Relaxed structures: ZnGeAs2

The outermost plane of As on both faces of a (110) film of ZnGeAs2 was replaced by P or Bi. The film has 16 atoms in its cell. They relaxed, at the in-plane lattice that an earlier step gave it.

A (110) film of ZnGeAs2, about 8 Å thick, relaxed in LDA (GPAW):
16
Lattice="6.8124 0 0 -2.2162 6.4419 0 0 0 18.9618" pbc="T T F"
As 2.323 5.682 6.157
As -0.043 2.395 6.374
Ge 6.553 0.07 6.989
Zn 2.072 3.453 6.954
Zn 1.414 6.354 8.336
As 3.488 2.319 8.487
Ge -1.031 3.138 8.458
As -0.906 5.577 8.543
As 2.501 5.577 10.419
As 0.082 2.319 10.475
Ge 2.375 3.138 10.503
Zn -1.992 6.354 10.626
Ge 3.146 0.07 11.972
Zn 5.479 3.453 12.008
As 3.364 2.395 12.588
As -1.083 5.682 12.805

A (110) film of ZnGeAs2, about 8 Å thick, with P for the outermost As, relaxed in LDA (GPAW):
16
Lattice="6.8124 0 0 -2.2162 6.4419 0 0 0 19.6481" pbc="T T F"
P 2.365 5.672 6.636
As -0.045 2.393 6.725
Zn 2.072 3.496 7.308
Ge 6.533 0.059 7.352
Zn 1.412 6.352 8.668
As 3.479 2.316 8.821
Ge -1.04 3.13 8.808
As -0.905 5.569 8.882
As 0.073 2.316 10.827
Ge 2.366 3.13 10.84
As 2.501 5.569 10.766
Zn -1.994 6.352 10.98
Ge 3.127 0.059 12.296
Zn 5.478 3.496 12.34
As 3.361 2.393 12.923
P -1.042 5.672 13.013

A (110) film of ZnGeAs2, about 8 Å thick, with Bi for the outermost As, relaxed in LDA (GPAW):
16
Lattice="6.8124 0 0 -2.2162 6.4419 0 0 0 19.6481" pbc="T T F"
Bi 2.227 5.681 6.124
As -0.051 2.397 6.725
Ge 6.581 0.083 7.305
Zn 2.087 3.342 7.254
Zn 1.425 6.367 8.66
As 3.515 2.333 8.84
Ge -1.007 3.172 8.804
As -0.907 5.613 8.915
As 2.5 5.613 10.733
As 0.109 2.333 10.808
Ge 2.399 3.172 10.844
Zn -1.982 6.367 10.988
Ge 3.175 0.083 12.343
Zn 5.493 3.342 12.394
As 3.355 2.397 12.924
Bi -1.179 5.681 13.524
